Relaxed structures: InGaZnO4

In InGaZnO4, one Ga atom in 4 was replaced by Mn or Au. All runs used one cell of 28 atoms, in which the atoms and the lattice relaxed.

Mn substituting for Ga in InGaZnO4 (R3m), 1 in 4, spin-polarized, relaxed in HSE06:
{"group": "R3m", "cell": {"a": 6.649, "c": 25.63}, "sites": [["Ga", "9b", 0.1671, 0.3341, 0.4019], ["In", "3a", 0, 0, 0.2848], ["In", "9b", 0.0009, 0.5005, 0.2849], ["Mn", "3a", 0, 0, 0.0687], ["O", "3a", 0, 0, 0.1432], ["O", "3a", 0, 0, 0.4026], ["O", "3a", 0, 0, 0.5775], ["O", "3a", 0, 0, 0.9944], ["O", "9b", 0.0011, 0.5005, 0.9923], ["O", "9b", 0.0013, 0.5006, 0.1457], ["O", "9b", 0.0014, 0.5007, 0.5773], ["O", "9b", 0.0081, 0.504, 0.4027], ["Zn", "3a", 0, 0, 0.5004], ["Zn", "9b", 0.0026, 0.5013, 0.4999]]}

Mn substituting for Ga in InGaZnO4 (R3m), 1 in 4, spin-polarized, relaxed in PBEsol:
{"group": "R3m", "cell": {"a": 6.651, "c": 25.593}, "sites": [["Ga", "9b", 0.0007, 0.5003, 0.4312], ["In", "3a", 0, 0, 0.2154], ["In", "9b", 0.167, 0.3341, 0.5487], ["Mn", "3a", 0, 0, 0.4312], ["O", "3a", 0, 0, 0.097], ["O", "3a", 0, 0, 0.3564], ["O", "3a", 0, 0, 0.5055], ["O", "3a", 0, 0, 0.923], ["O", "9b", 0.1671, 0.3342, 0.8409], ["O", "9b", 0.1671, 0.3343, 0.6873], ["O", "9b", 0.1673, 0.3345, 0.2566], ["O", "9b", 0.1695, 0.3391, 0.4303], ["Zn", "3a", 0, 0, 0.9998], ["Zn", "9b", 0.1676, 0.3353, 0.3336]]}

Mn substituting for Ga in InGaZnO4 (R3m), 1 in 4, spin-polarized, relaxed in r2SCAN:
{"group": "R3m", "cell": {"a": 6.649, "c": 25.607}, "sites": [["Ga", "9b", 0.1669, 0.3339, 0.9021], ["In", "3a", 0, 0, 0.7846], ["In", "9b", 0.0009, 0.5005, 0.7847], ["Mn", "3a", 0, 0, 0.5688], ["O", "3a", 0, 0, 0.0771], ["O", "3a", 0, 0, 0.4943], ["O", "3a", 0, 0, 0.6437], ["O", "3a", 0, 0, 0.9028], ["O", "9b", 0.0011, 0.5006, 0.4925], ["O", "9b", 0.0013, 0.5006, 0.0769], ["O", "9b", 0.0013, 0.5006, 0.6458], ["O", "9b", 0.008, 0.504, 0.903], ["Zn", "3a", 0, 0, 0.0003], ["Zn", "9b", 0.0026, 0.5013, 0.9998]]}

Mn substituting for Ga in InGaZnO4 (R3m), 1 in 4, spin-polarized, relaxed in r2SCAN+rVV10:
{"group": "R3m", "cell": {"a": 6.632, "c": 25.537}, "sites": [["Ga", "9b", 0.0005, 0.5002, 0.9313], ["In", "3a", 0, 0, 0.7154], ["In", "9b", 0.1671, 0.3342, 0.0486], ["Mn", "3a", 0, 0, 0.9311], ["O", "3a", 0, 0, 0.0058], ["O", "3a", 0, 0, 0.4229], ["O", "3a", 0, 0, 0.5972], ["O", "3a", 0, 0, 0.8562], ["O", "9b", 0.1672, 0.3345, 0.3409], ["O", "9b", 0.1673, 0.3346, 0.7565], ["O", "9b", 0.1673, 0.3346, 0.1874], ["O", "9b", 0.1706, 0.3412, 0.9304], ["Zn", "3a", 0, 0, 0.4997], ["Zn", "9b", 0.1679, 0.3358, 0.8336]]}

Mn substituting for Ga in InGaZnO4 (R3m), 1 in 4, spin-polarized, relaxed in HISS:
{"group": "R3m", "cell": {"a": 6.6, "c": 25.524}, "sites": [["Ga", "9b", 0.0007, 0.5003, 0.4315], ["In", "3a", 0, 0, 0.2152], ["In", "9b", 0.1671, 0.3343, 0.5484], ["Mn", "3a", 0, 0, 0.4314], ["O", "3a", 0, 0, 0.0976], ["O", "3a", 0, 0, 0.3569], ["O", "3a", 0, 0, 0.5057], ["O", "3a", 0, 0, 0.9224], ["O", "9b", 0.1673, 0.3346, 0.8411], ["O", "9b", 0.1673, 0.3347, 0.6877], ["O", "9b", 0.1674, 0.3348, 0.256], ["O", "9b", 0.1711, 0.3423, 0.4308], ["Zn", "3a", 0, 0, 0.9993], ["Zn", "9b", 0.168, 0.336, 0.3331]]}

Au substituting for Ga in InGaZnO4 (R3m), 1 in 4, relaxed in HSE06:
28
Lattice="-6.6876 0.0718 0.0122 3.2816 5.8276 -0.0122 3.3385 1.9275 -8.5303" pbc="T T T"
Zn 3.281 2.026 -8.472
Zn 1.68 4.799 -8.472
Zn 3.207 7.765 -8.517
O -1.696 4.935 -6.607
O -3.398 2.046 -6.489
O -0.018 1.971 -6.52
O 1.639 4.833 -6.502
In 3.289 5.87 -5.561
In -1.675 2.956 -5.549
In -0.08 5.868 -5.511
In 1.639 2.927 -5.422
O -0.054 3.921 -4.451
O -3.245 4.04 -4.458
O 1.552 6.81 -4.501
O 4.935 6.792 -4.463
Ga -1.834 0.922 -2.516
Ga -5.095 1.058 -2.479
O -1.658 2.761 -2.461
Ga -0.065 3.857 -2.492
Au -3.076 4.138 -2.48
O -0.175 5.813 -2.484
O 3.128 5.982 -2.473
O 1.465 2.827 -2.422
O -5.042 1.027 -0.499
O -1.757 0.967 -0.492
O -0.066 3.919 -0.512
O -3.238 4.044 -0.493
Zn 1.65 2.934 -0.114

Au substituting for Ga in InGaZnO4 (R3m), 1 in 4, relaxed in PBEsol:
28
Lattice="-6.6934 0.0751 0.0123 3.2816 5.8342 -0.0123 3.3405 1.9286 -8.5122" pbc="T T T"
Zn 3.278 2.031 -8.461
Zn 1.68 4.799 -8.461
Zn 3.2 7.771 -8.505
O -1.701 4.941 -6.61
O -3.404 2.047 -6.489
O -0.013 1.977 -6.52
O 1.634 4.839 -6.501
In 3.29 5.878 -5.561
In -1.676 2.961 -5.549
In -0.082 5.876 -5.509
In 1.642 2.932 -5.411
O -3.251 4.047 -4.459
O 1.554 6.821 -4.492
O 4.938 6.798 -4.451
O -0.055 3.929 -4.439
Ga -1.843 0.92 -2.51
Ga -5.1 1.059 -2.469
Ga -0.07 3.864 -2.481
Au -3.084 4.143 -2.472
O -0.183 5.818 -2.468
O 3.125 5.994 -2.453
O -1.658 2.761 -2.44
O 1.48 2.839 -2.403
O -5.046 1.032 -0.486
O -1.764 0.966 -0.482
O -0.066 3.924 -0.498
O -3.242 4.052 -0.471
Zn 1.657 2.941 -0.121

Au substituting for Ga in InGaZnO4 (R3m), 1 in 4, relaxed in r2SCAN:
28
Lattice="-6.6901 0.074 0.0102 3.281 5.8308 -0.0102 3.3365 1.9263 -8.5166" pbc="T T T"
Zn 3.273 2.031 -8.464
Zn 1.678 4.792 -8.464
Zn 3.196 7.765 -8.505
O -1.703 4.936 -6.612
O -3.405 2.045 -6.491
O -0.016 1.973 -6.52
O 1.633 4.833 -6.501
In -1.678 2.957 -5.55
In 3.286 5.873 -5.56
In -0.083 5.871 -5.513
In 1.638 2.928 -5.407
O -3.253 4.041 -4.462
O 1.55 6.814 -4.491
O 4.934 6.789 -4.45
O -0.06 3.927 -4.44
Ga -1.839 0.921 -2.513
Ga -5.095 1.059 -2.474
Ga -0.066 3.863 -2.484
Au -3.075 4.144 -2.47
O -0.178 5.816 -2.472
O 3.127 5.999 -2.456
O -1.648 2.756 -2.446
O 1.469 2.831 -2.418
O -5.044 1.031 -0.494
O -1.765 0.964 -0.486
O -0.066 3.921 -0.504
O -3.241 4.048 -0.466
Zn 1.654 2.938 -0.117

Au substituting for Ga in InGaZnO4 (R3m), 1 in 4, relaxed in r2SCAN+rVV10:
28
Lattice="-6.6697 0.0765 0.0085 3.2686 5.8144 -0.0085 3.3234 1.9188 -8.4886" pbc="T T T"
Zn 3.176 7.739 -8.476
Zn 3.256 2.026 -8.436
Zn 1.67 4.774 -8.436
O -1.704 4.922 -6.593
O -3.399 2.04 -6.472
O -0.016 1.969 -6.5
O 1.623 4.817 -6.48
In -1.676 2.95 -5.535
In -0.087 5.855 -5.499
In 3.272 5.855 -5.544
In 1.631 2.92 -5.381
O 1.542 6.796 -4.476
O -0.065 3.918 -4.425
O -3.245 4.032 -4.447
O 4.916 6.766 -4.434
Ga -1.837 0.917 -2.506
Ga -5.08 1.059 -2.468
Ga -0.067 3.853 -2.476
Au -3.066 4.135 -2.46
O -0.185 5.798 -2.462
O -1.644 2.748 -2.437
O 1.47 2.827 -2.421
O 3.113 5.984 -2.445
O -5.03 1.034 -0.492
O -1.764 0.959 -0.485
O -0.064 3.908 -0.5
O -3.229 4.041 -0.458
Zn 1.654 2.933 -0.116

Au substituting for Ga in InGaZnO4 (R3m), 1 in 4, relaxed in HISS:
28
Lattice="-6.6329 0.073 0.01 3.2532 5.7807 -0.01 3.3079 1.9098 -8.497" pbc="T T T"
Zn 3.177 7.703 -8.474
Zn 3.251 2.005 -8.431
Zn 1.66 4.761 -8.431
O -1.689 4.893 -6.577
O -3.372 2.028 -6.465
O -0.02 1.954 -6.494
O 1.621 4.794 -6.475
In -1.665 2.932 -5.526
In -0.083 5.82 -5.489
In 3.258 5.821 -5.536
In 1.624 2.903 -5.399
O 1.536 6.755 -4.484
O -0.057 3.891 -4.436
O -3.224 4.007 -4.435
O 4.892 6.734 -4.446
Ga -1.814 0.918 -2.508
Ga -5.052 1.052 -2.474
O -1.646 2.741 -2.46
Ga -0.064 3.828 -2.484
Au -3.061 4.101 -2.471
O -0.174 5.767 -2.478
O 3.102 5.933 -2.47
O 1.452 2.804 -2.429
O -5 1.023 -0.502
O -1.74 0.961 -0.491
O -0.064 3.887 -0.512
O -3.216 4.011 -0.5
Zn 1.635 2.91 -0.095
